Relaxed structures: InAl4PAs4

In InAl4PAs4, a fraction x of the Al atoms was replaced by Ga. Every composition used one cell of 10 atoms with 4 of these sites, and the atoms and the lattice relaxed.

InAl4PAs4 (Cm), relaxed in PBEsol0:
{"group": "Cm", "cell": {"a": 13.318, "b": 4.014, "c": 9.85, "beta": 119.55}, "sites": [["Al", "2a", 0.004, 0, 0.0039], ["Al", "2a", 0.1024, 0.5, 0.3995], ["Al", "2a", 0.3043, 0.5, 0.2075], ["Al", "2a", 0.3916, 0, 0.5958], ["As", "2a", 0.1038, 0.5, 0.1514], ["As", "2a", 0.3092, 0.5, 0.9641], ["As", "2a", 0.4041, 0, 0.3558], ["As", "2a", 0.4872, 0.5, 0.7458], ["In", "2a", 0.1973, 0, 0.7922], ["P", "2a", 0.196, 0, 0.534]]}

InAl3GaPAs4 (Cm), relaxed in PBEsol:
{"group": "Cm", "cell": {"a": 13.39, "b": 4.035, "c": 9.894, "beta": 119.59}, "sites": [["Al", "2a", 0.1022, 0.5, 0.3992], ["Al", "2a", 0.3047, 0.5, 0.2078], ["Al", "2a", 0.3911, 0, 0.5963], ["As", "2a", 0.1041, 0.5, 0.1513], ["As", "2a", 0.3096, 0.5, 0.9643], ["As", "2a", 0.4043, 0, 0.3565], ["As", "2a", 0.487, 0.5, 0.746], ["Ga", "2a", 0.0042, 0, 0.0041], ["In", "2a", 0.1973, 0, 0.7917], ["P", "2a", 0.1956, 0, 0.5328]]}

InAl3GaPAs4 (Cm), relaxed in r2SCAN:
{"group": "Cm", "cell": {"a": 13.411, "b": 4.04, "c": 9.913, "beta": 119.56}, "sites": [["Al", "2a", 0.102, 0.5, 0.3988], ["Al", "2a", 0.3048, 0.5, 0.2079], ["Al", "2a", 0.3912, 0, 0.5962], ["As", "2a", 0.1043, 0.5, 0.1514], ["As", "2a", 0.3098, 0.5, 0.9651], ["As", "2a", 0.4042, 0, 0.3564], ["As", "2a", 0.4867, 0.5, 0.7456], ["Ga", "2a", 0.0041, 0, 0.004], ["In", "2a", 0.1974, 0, 0.7921], ["P", "2a", 0.1957, 0, 0.5326]]}

InAl3GaPAs4 (Cm), relaxed in PBEsol0:
{"group": "Cm", "cell": {"a": 13.316, "b": 4.012, "c": 9.841, "beta": 119.57}, "sites": [["Al", "2a", 0.1021, 0.5, 0.3991], ["Al", "2a", 0.3044, 0.5, 0.2074], ["Al", "2a", 0.3915, 0, 0.5966], ["As", "2a", 0.1037, 0.5, 0.151], ["As", "2a", 0.3094, 0.5, 0.9639], ["As", "2a", 0.404, 0, 0.3562], ["As", "2a", 0.4876, 0.5, 0.7464], ["Ga", "2a", 0.004, 0, 0.0039], ["In", "2a", 0.1975, 0, 0.7921], ["P", "2a", 0.1958, 0, 0.5335]]}

InAl2Ga2PAs4 (Cm), relaxed in HSE06:
{"group": "Cm", "cell": {"a": 13.43, "b": 4.044, "c": 9.92, "beta": 119.59}, "sites": [["Al", "2a", 0.1024, 0.5, 0.3995], ["Al", "2a", 0.3046, 0.5, 0.2078], ["As", "2a", 0.1042, 0.5, 0.1517], ["As", "2a", 0.3093, 0.5, 0.9646], ["As", "2a", 0.4041, 0, 0.3556], ["As", "2a", 0.4875, 0.5, 0.7458], ["Ga", "2a", 0.0039, 0, 0.004], ["Ga", "2a", 0.3909, 0, 0.5958], ["In", "2a", 0.1976, 0, 0.792], ["P", "2a", 0.1955, 0, 0.5332]]}

InAl2Ga2PAs4 (Cm), relaxed in PBEsol:
{"group": "Cm", "cell": {"a": 13.395, "b": 4.031, "c": 9.89, "beta": 119.61}, "sites": [["Al", "2a", 0.1955, 0, 0.7919], ["Al", "2a", 0.3976, 0, 0.6005], ["As", "2a", 0.0126, 0, 0.2542], ["As", "2a", 0.0957, 0.5, 0.6434], ["As", "2a", 0.1904, 0, 0.0354], ["As", "2a", 0.3962, 0, 0.849], ["Ga", "2a", 0.1091, 0.5, 0.4038], ["Ga", "2a", 0.4962, 0.5, 0.9964], ["In", "2a", 0.3026, 0.5, 0.2085], ["P", "2a", 0.3042, 0.5, 0.4669]]}

InAl2Ga2PAs4 (Cm), relaxed in r2SCAN:
{"group": "Cm", "cell": {"a": 13.416, "b": 4.036, "c": 9.91, "beta": 119.57}, "sites": [["Al", "2a", 0.1022, 0.5, 0.3991], ["Al", "2a", 0.3046, 0.5, 0.2081], ["As", "2a", 0.1041, 0.5, 0.1512], ["As", "2a", 0.3098, 0.5, 0.9653], ["As", "2a", 0.4041, 0, 0.3561], ["As", "2a", 0.4872, 0.5, 0.7459], ["Ga", "2a", 0.0038, 0, 0.0037], ["Ga", "2a", 0.3909, 0, 0.5959], ["In", "2a", 0.1976, 0, 0.792], ["P", "2a", 0.1957, 0, 0.5328]]}

InAl2Ga2PAs4 (Cm), relaxed in PBEsol0:
{"group": "Cm", "cell": {"a": 13.317, "b": 4.007, "c": 9.834, "beta": 119.58}, "sites": [["Al", "2a", 0.1957, 0, 0.7923], ["Al", "2a", 0.3977, 0, 0.6006], ["As", "2a", 0.0123, 0, 0.254], ["As", "2a", 0.0959, 0.5, 0.6435], ["As", "2a", 0.1906, 0, 0.0358], ["As", "2a", 0.3965, 0, 0.8493], ["Ga", "2a", 0.1087, 0.5, 0.4036], ["Ga", "2a", 0.4964, 0.5, 0.9966], ["In", "2a", 0.3025, 0.5, 0.208], ["P", "2a", 0.3038, 0.5, 0.4662]]}

InAlGa3PAs4 (Cm), relaxed in HSE06:
{"group": "Cm", "cell": {"a": 13.424, "b": 4.044, "c": 9.921, "beta": 119.54}, "sites": [["Al", "2a", 0.3973, 0, 0.6004], ["As", "2a", 0.0127, 0, 0.2544], ["As", "2a", 0.0957, 0.5, 0.6439], ["As", "2a", 0.1906, 0, 0.0357], ["As", "2a", 0.396, 0, 0.8485], ["Ga", "2a", 0.1092, 0.5, 0.4044], ["Ga", "2a", 0.1956, 0, 0.7922], ["Ga", "2a", 0.4959, 0.5, 0.996], ["In", "2a", 0.3024, 0.5, 0.2078], ["P", "2a", 0.3045, 0.5, 0.4668]]}

InAlGa3PAs4 (Cm), relaxed in PBEsol:
{"group": "Cm", "cell": {"a": 13.38, "b": 4.029, "c": 9.885, "beta": 119.54}, "sites": [["Al", "2a", 0.1026, 0.5, 0.3995], ["As", "2a", 0.104, 0.5, 0.151], ["As", "2a", 0.3098, 0.5, 0.9649], ["As", "2a", 0.4041, 0, 0.3563], ["As", "2a", 0.487, 0.5, 0.7454], ["Ga", "2a", 0.0043, 0, 0.0038], ["Ga", "2a", 0.3044, 0.5, 0.2081], ["Ga", "2a", 0.3907, 0, 0.5956], ["In", "2a", 0.1975, 0, 0.7922], ["P", "2a", 0.1956, 0, 0.5332]]}

InAlGa3PAs4 (Cm), relaxed in r2SCAN:
{"group": "Cm", "cell": {"a": 13.404, "b": 4.035, "c": 9.906, "beta": 119.51}, "sites": [["Al", "2a", 0.1025, 0.5, 0.3991], ["As", "2a", 0.104, 0.5, 0.1511], ["As", "2a", 0.31, 0.5, 0.9654], ["As", "2a", 0.4043, 0, 0.3563], ["As", "2a", 0.4869, 0.5, 0.7455], ["Ga", "2a", 0.0042, 0, 0.0038], ["Ga", "2a", 0.3044, 0.5, 0.2081], ["Ga", "2a", 0.3907, 0, 0.5955], ["In", "2a", 0.1976, 0, 0.7925], ["P", "2a", 0.1955, 0, 0.5329]]}

InAlGa3PAs4 (Cm), relaxed in PBEsol0:
{"group": "Cm", "cell": {"a": 13.3, "b": 4.004, "c": 9.827, "beta": 119.52}, "sites": [["Al", "2a", 0.3976, 0, 0.6006], ["As", "2a", 0.0126, 0, 0.2545], ["As", "2a", 0.0962, 0.5, 0.644], ["As", "2a", 0.1903, 0, 0.0353], ["As", "2a", 0.3962, 0, 0.8493], ["Ga", "2a", 0.1089, 0.5, 0.4042], ["Ga", "2a", 0.1958, 0, 0.7923], ["Ga", "2a", 0.4959, 0.5, 0.9964], ["In", "2a", 0.3024, 0.5, 0.2073], ["P", "2a", 0.3041, 0.5, 0.466]]}

InGa4PAs4 (Cm), relaxed in HSE06:
{"group": "Cm", "cell": {"a": 13.419, "b": 4.042, "c": 9.926, "beta": 119.49}, "sites": [["As", "2a", 0.0127, 0, 0.2542], ["As", "2a", 0.096, 0.5, 0.644], ["As", "2a", 0.1907, 0, 0.0356], ["As", "2a", 0.3961, 0, 0.849], ["Ga", "2a", 0.1091, 0.5, 0.4042], ["Ga", "2a", 0.1954, 0, 0.7921], ["Ga", "2a", 0.3977, 0, 0.6011], ["Ga", "2a", 0.4961, 0.5, 0.9961], ["In", "2a", 0.3023, 0.5, 0.2078], ["P", "2a", 0.304, 0.5, 0.4659]]}

InGa4PAs4 (Cm), relaxed in PBEsol:
{"group": "Cm", "cell": {"a": 13.363, "b": 4.024, "c": 9.886, "beta": 119.48}, "sites": [["As", "2a", 0.1041, 0.5, 0.1511], ["As", "2a", 0.3096, 0.5, 0.9649], ["As", "2a", 0.4042, 0, 0.3564], ["As", "2a", 0.487, 0.5, 0.7457], ["Ga", "2a", 0.0041, 0, 0.0041], ["Ga", "2a", 0.1023, 0.5, 0.3988], ["Ga", "2a", 0.3048, 0.5, 0.2083], ["Ga", "2a", 0.3907, 0, 0.5957], ["In", "2a", 0.1975, 0, 0.7917], ["P", "2a", 0.1958, 0, 0.5334]]}

InGa4PAs4 (Cm), relaxed in r2SCAN:
{"group": "Cm", "cell": {"a": 13.391, "b": 4.031, "c": 9.908, "beta": 119.46}, "sites": [["As", "2a", 0.0132, 0, 0.2542], ["As", "2a", 0.0958, 0.5, 0.6437], ["As", "2a", 0.1902, 0, 0.0346], ["As", "2a", 0.3959, 0, 0.8491], ["Ga", "2a", 0.1092, 0.5, 0.4044], ["Ga", "2a", 0.1952, 0, 0.7917], ["Ga", "2a", 0.3978, 0, 0.6017], ["Ga", "2a", 0.496, 0.5, 0.996], ["In", "2a", 0.3025, 0.5, 0.2079], ["P", "2a", 0.3041, 0.5, 0.4667]]}

InGa4PAs4 (Cm), relaxed in PBEsol0:
{"group": "Cm", "cell": {"a": 13.281, "b": 3.997, "c": 9.825, "beta": 119.45}, "sites": [["As", "2a", 0.104, 0.5, 0.151], ["As", "2a", 0.3094, 0.5, 0.9647], ["As", "2a", 0.4041, 0, 0.3561], ["As", "2a", 0.4873, 0.5, 0.7459], ["Ga", "2a", 0.004, 0, 0.004], ["Ga", "2a", 0.1022, 0.5, 0.3986], ["Ga", "2a", 0.3046, 0.5, 0.208], ["Ga", "2a", 0.3911, 0, 0.5958], ["In", "2a", 0.1975, 0, 0.7921], ["P", "2a", 0.1959, 0, 0.5339]]}
